Computed properties of Zr3C2 (P4/mbm)

Zr3C2 was derived from Ta3B2 (P4/mbm) by replacing Ta by Zr, then replacing B by C.

r2SCAN: meta-GGA DFT (our DFT code), gave the structure
HSE06: hybrid DFT (our DFT code), relaxed for itself
PBEsol: plane-wave DFT (our DFT code), relaxed for itself
MACE-MPA-0: machine-learned potential, relaxed for itself

Computing times, on virtual CPUs of a shared AMD EPYC server
Method | k-points | One run
r2SCAN (our DFT code) | 5×5×10 | 29 s on 1 CPU
r2SCAN (GPAW) | 5×5×10 | not given
PBEsol (our DFT code) | 5×5×10 | 16 s on 1 CPU
v2-sregTM (VASP) | 5×5×10 | not given
r2SCAN+SOC (our DFT code) | 5×5×10 | 74 s on 1 CPU
HSE06 (our DFT code) | 5×5×10 | 78 s on 4 CPUs
MACE-MPA-0 | n/a | under 1 s on 1 CPU
One run is the wall time to compute the 10-atom cell from scratch, at fixed geometry with those k-points, plus any analysis of its bands, orbitals and charges, which differs between methods.

The formation energy's elemental references include diamond-cubic C. HSE06 tends to make a metal's bands too wide and its moments too large, so a GGA is often nearer to measurement. The density of states is a broadened average over interpolated bands, and can be 20% or more from the value at the Fermi level itself.

Property | r2SCAN | HSE06 | PBEsol | MACE-MPA-0
Formation energy (eV/atom) | −0.310 | −0.256 | −0.327 | −0.186
Volume per atom (Å³) | 13.63 | 13.44 | 13.22 | 13.62
Bulk modulus (GPa) | n/a | 178 | 182 | 162
Density of states at E_F (states/eV per atom) | 0.56 | 0.49 | 0.55 | n/a
Shear modulus (GPa) | n/a | 114 | 115 | 82
Debye temperature from elasticity (K) | n/a | 547 | 547 | 468
Highest phonon at Γ (cm⁻¹) | n/a | 550 | 574 | 488

It has no band gap in r2SCAN, and the states at the Fermi level are mainly Zr d. It has none in HSE06 either.

At 0 K, PBEsol finds no imaginary vibration at the zone centre.

The crystal is tetragonal (P4/mbm). Its primitive cell in POSCAR format:
Zr3C2
1.0
6.3045 0 0
0 6.3045 0
0 0 3.4291
C Zr
4 6
Direct
0.4084 0.9084 0
0.5916 0.0916 0
0.0916 0.4084 0
0.9084 0.5916 0
0 0 0
0.5 0.5 0
0.178 0.678 0.5
0.822 0.322 0.5
0.322 0.178 0.5
0.678 0.822 0.5